Relaxed structures: SiC7

In strained SiC7, one Si atom in 4 was replaced by B, Ge or As. All runs used one cell of 32 atoms, in which the atoms and the lattice normal to the strained plane relaxed.

SiC7 (P-42m), under -1% of biaxial strain in the (001) plane, relaxed in PBE (VASP):
{"group": "P-42m", "cell": {"a": 3.773, "c": 3.827}, "sites": [["C", "1b", 0.5, 0.5, 0.5], ["C", "2e", 0, 0.5, 0], ["C", "4n", 0.267, 0.267, 0.768], ["Si", "1c", 0, 0, 0.5]]}

B substituting for Si in SiC7 (P-42m), under -1% of biaxial strain in the (001) plane, 1 in 4, relaxed in PBE (VASP):
{"group": "I-42m", "cell": {"a": 7.546, "c": 7.512}, "sites": [["B", "2b", 0, 0, 0.5], ["C", "8i", 0.123, 0.123, 0.6229], ["C", "8i", 0.1355, 0.1355, 0.1343], ["C", "8i", 0.2469, 0.2469, 0.4989], ["C", "16j", 0.0011, 0.2469, 0.2531], ["C", "16j", 0.1345, 0.3645, 0.8646], ["Si", "2a", 0, 0, 0], ["Si", "4c", 0, 0.5, 0]]}

Ge substituting for Si in SiC7 (P-42m), under -1% of biaxial strain in the (001) plane, 1 in 4, relaxed in PBE (VASP):
{"group": "I-42m", "cell": {"a": 7.546, "c": 7.692}, "sites": [["C", "8i", 0.1327, 0.1327, 0.1344], ["C", "8i", 0.137, 0.137, 0.6376], ["C", "8i", 0.2493, 0.2493, 0.0014], ["C", "16j", 0.0013, 0.2506, 0.7506], ["C", "16j", 0.1327, 0.3664, 0.3666], ["Ge", "2b", 0, 0, 0.5], ["Si", "2a", 0, 0, 0], ["Si", "4c", 0, 0.5, 0]]}

As substituting for Si in SiC7 (P-42m), under -1% of biaxial strain in the (001) plane, 1 in 4, relaxed in PBE (VASP):
{"group": "I-42m", "cell": {"a": 7.546, "c": 7.718}, "sites": [["As", "2b", 0, 0, 0.5], ["C", "8i", 0.1332, 0.1332, 0.1341], ["C", "8i", 0.1372, 0.1372, 0.6376], ["C", "8i", 0.2489, 0.2489, 0.9997], ["C", "16j", 0.0003, 0.251, 0.249], ["C", "16j", 0.1332, 0.3664, 0.3662], ["Si", "2a", 0, 0, 0], ["Si", "4c", 0, 0.5, 0]]}
